Relaxed structures: DyCuSb2

One point defect at a time was put into DyCuSb2: Cu-on-Sb antisite (8-fold site); Sb interstitial. The perfect cell has 32 atoms. Its lattice was held, and the atoms relaxed.

DyCuSb2 (P4/nmm), spin-polarized, relaxed in r2SCAN:
{"group": "P4/nmm", "origin": 2, "cell": {"a": 4.329, "c": 9.843}, "sites": [["Cu", "2a", 0.25, 0.75, 0], ["Dy", "2c", 0.25, 0.25, 0.2464], ["Sb", "2b", 0.25, 0.75, 0.5], ["Sb", "2c", 0.25, 0.25, 0.847]]}

A neutral Cu-on-Sb antisite (8-fold site) in DyCuSb2 (P4/nmm), 32-atom cell, spin-polarized, relaxed in PBEsol:
{"group": "I-4m2", "cell": {"a": 8.588, "c": 18.999}, "sites": [["Cu", "2a", 0, 0, 0], ["Cu", "2c", 0, 0.5, 0.25], ["Cu", "2d", 0, 0.5, 0.75], ["Cu", "4e", 0, 0, 0.2498], ["Cu", "8h", 0.2478, 0.2522, 0.75], ["Dy", "8i", 0, 0.2501, 0.6257], ["Dy", "8i", 0, 0.2534, 0.1302], ["Sb", "2b", 0, 0, 0.5], ["Sb", "4f", 0, 0.5, 0.0006], ["Sb", "8g", 0.2321, 0.2321, 0], ["Sb", "8i", 0, 0.2484, 0.3297], ["Sb", "8i", 0, 0.249, 0.8313]]}
